Relaxed structures: MgHgZn2Te4

In MgHgZn2Te4, one Zn atom in 8 was replaced by V or Cu. All runs used one cell of 32 atoms, in which the atoms and the lattice relaxed.

MgHgZn2Te4 (P-4m2), relaxed in PBEsol+U (our DFT code):
{"group": "P-4m2", "cell": {"a": 4.426, "c": 12.62}, "sites": [["Hg", "1b", 0.5, 0.5, 0], ["Mg", "1c", 0.5, 0.5, 0.5], ["Te", "2g", 0, 0.5, 0.1356], ["Te", "2g", 0, 0.5, 0.6326], ["Zn", "2e", 0, 0, 0.2509]]}

MgHgZn2Te4 (P-4m2), relaxed in r2SCAN+rVV10 (our DFT code):
{"group": "P-4m2", "cell": {"a": 4.427, "c": 12.649}, "sites": [["Hg", "1b", 0.5, 0.5, 0], ["Mg", "1c", 0.5, 0.5, 0.5], ["Te", "2g", 0, 0.5, 0.1365], ["Te", "2g", 0, 0.5, 0.6318], ["Zn", "2e", 0, 0, 0.2514]]}

V substituting for Zn in MgHgZn2Te4 (P-4m2), 1 in 8, spin-polarized, relaxed in PBE (VASP):
32
Lattice="9.0241 0 0 0 0 9.057 -4.512 -12.7906 4.5285" pbc="T T T"
Te 4.512 -4.717 2.206
Te 0 -4.717 2.263
Hg 2.251 0 2.276
Hg 6.774 0 2.276
Zn 0 -9.557 4.528
Zn 4.512 -9.557 4.528
Te -2.258 -8.053 4.528
Te 2.258 -8.053 4.528
V 4.512 -3.338 4.528
Zn 0 -3.23 4.528
Te 2.29 -1.792 4.528
Te 6.734 -1.792 4.528
Te 0 -11.035 6.794
Te 4.512 -11.026 6.799
Mg -2.243 -6.398 6.799
Mg 2.243 -6.398 6.799
Te 0 -4.717 6.794
Hg 2.251 0 6.781
Hg 6.774 0 6.781
Te 4.512 -4.717 6.851
Zn 0 -9.567 9.057
Zn 4.512 -9.55 9.057
Te -2.251 -8.062 9.057
Te 2.251 -8.062 9.057
Zn 0 -3.231 9.057
Zn 4.512 -3.172 9.057
Te 2.247 -1.736 9.057
Te 6.778 -1.736 9.057
Te 0 -11.035 11.32
Te 4.512 -11.026 11.315
Mg -2.243 -6.398 11.315
Mg 2.243 -6.398 11.315

V substituting for Zn in MgHgZn2Te4 (P-4m2), 1 in 8, spin-polarized, relaxed in PBEsol+U (our DFT code):
32
Lattice="8.9783 0 0 0 0 8.8677 -4.4892 -12.531 4.4338" pbc="T T T"
Te 0 -4.636 2.199
Te 4.489 -4.626 2.214
Zn 0 -9.397 4.434
Zn 4.489 -9.339 4.434
Te -2.231 -7.929 4.434
Te 2.231 -7.929 4.434
Zn 0 -3.223 4.434
V 4.489 -2.959 4.434
Te 2.09 -1.663 4.434
Te 6.888 -1.663 4.434
Hg -2.268 -12.513 6.624
Hg 2.268 -12.513 6.624
Te 4.489 -10.81 6.634
Te 0 -10.861 6.65
Mg 2.251 -6.268 6.661
Mg 6.727 -6.268 6.661
Te 0 -4.636 6.668
Te 4.489 -4.626 6.654
Zn 0 -9.404 8.868
Zn 4.489 -9.383 8.868
Te -2.239 -7.955 8.868
Te 2.239 -7.955 8.868
Zn 4.489 -3.186 8.868
Zn 0 -3.137 8.868
Te 2.251 -1.724 8.868
Te 6.727 -1.724 8.868
Hg -2.268 -12.513 11.112
Hg 2.268 -12.513 11.112
Te 0 -10.861 11.085
Te 4.489 -10.81 11.101
Mg 2.251 -6.268 11.074
Mg 6.727 -6.268 11.074

Cu substituting for Zn in MgHgZn2Te4 (P-4m2), 1 in 8, relaxed in PBE (VASP):
32
Lattice="8.9539 0 0 0 0 8.91 -4.477 -12.9109 4.455" pbc="T T T"
Mg 2.26 -6.431 2.224
Mg 6.694 -6.431 2.224
Te 0 -4.761 2.235
Te 4.477 -4.731 2.271
Hg 2.229 -0.02 2.277
Hg 6.725 -0.02 2.277
Zn 0 -9.64 4.455
Zn 4.477 -9.636 4.455
Te -2.237 -8.135 4.455
Te 2.237 -8.135 4.455
Cu 4.477 -3.292 4.455
Zn 0 -3.216 4.455
Te 2.312 -1.831 4.455
Te 6.642 -1.831 4.455
Te 4.477 -4.731 6.639
Hg 2.229 -0.02 6.633
Hg 6.725 -0.02 6.633
Te 0 -11.157 6.68
Te 4.477 -11.144 6.684
Mg 2.26 -6.431 6.686
Mg 6.694 -6.431 6.686
Te 0 -4.761 6.675
Zn 0 -9.651 8.91
Zn 4.477 -9.636 8.91
Te -2.234 -8.14 8.91
Te 2.234 -8.14 8.91
Zn 0 -3.261 8.91
Zn 4.477 -3.285 8.91
Te 2.243 -1.767 8.91
Te 6.711 -1.767 8.91
Te 0 -11.157 11.14
Te 4.477 -11.144 11.136

Cu substituting for Zn in MgHgZn2Te4 (P-4m2), 1 in 8, relaxed in PBEsol+U (our DFT code):
32
Lattice="8.7961 0 0 0 0 8.7647 -4.398 -12.7021 4.3823" pbc="T T T"
Mg 2.226 -6.321 2.181
Mg 6.57 -6.321 2.181
Te 0 -4.655 2.199
Te 4.398 -4.63 2.226
Hg 2.184 -0.025 2.241
Hg 6.612 -0.025 2.241
Zn 0 -9.504 4.382
Zn 4.398 -9.489 4.382
Te -2.195 -8.023 4.382
Te 2.195 -8.023 4.382
Cu 4.398 -3.223 4.382
Zn 0 -3.137 4.382
Te 2.261 -1.777 4.382
Te 6.535 -1.777 4.382
Te 4.398 -4.63 6.539
Hg 2.184 -0.025 6.523
Hg 6.612 -0.025 6.523
Te 0 -11.002 6.568
Te 4.398 -10.979 6.57
Mg 2.226 -6.321 6.583
Mg 6.57 -6.321 6.583
Te 0 -4.655 6.566
Zn 0 -9.527 8.765
Zn 4.398 -9.5 8.765
Te -2.19 -8.041 8.765
Te 2.19 -8.041 8.765
Zn 0 -3.183 8.765
Zn 4.398 -3.23 8.765
Te 2.207 -1.718 8.765
Te 6.589 -1.718 8.765
Te 0 -11.002 10.962
Te 4.398 -10.979 10.959

Cu substituting for Zn in MgHgZn2Te4 (P-4m2), 1 in 8, relaxed in r2SCAN+rVV10 (our DFT code):
32
Lattice="8.8046 0 0 0 0 8.7577 -4.4023 -12.7381 4.3788" pbc="T T T"
Mg 2.22 -6.345 2.184
Mg 6.585 -6.345 2.184
Te 0 -4.68 2.195
Te 4.402 -4.657 2.226
Hg 2.19 -0.018 2.242
Hg 6.615 -0.018 2.242
Zn 0 -9.526 4.379
Zn 4.402 -9.518 4.379
Te -2.199 -8.042 4.379
Te 2.199 -8.042 4.379
Zn 0 -3.161 4.379
Cu 4.402 -3.238 4.379
Te 2.271 -1.8 4.379
Te 6.534 -1.8 4.379
Te 4.402 -4.657 6.531
Hg 2.19 -0.018 6.515
Hg 6.615 -0.018 6.515
Te 0 -11.019 6.565
Te 4.402 -11.001 6.569
Mg 2.22 -6.345 6.574
Mg 6.585 -6.345 6.574
Te 0 -4.68 6.563
Zn 0 -9.541 8.758
Zn 4.402 -9.52 8.758
Te -2.195 -8.051 8.758
Te 2.195 -8.051 8.758
Zn 0 -3.195 8.758
Zn 4.402 -3.223 8.758
Te 2.206 -1.73 8.758
Te 6.598 -1.73 8.758
Te 4.402 -11.001 10.947
Te 0 -11.019 10.95
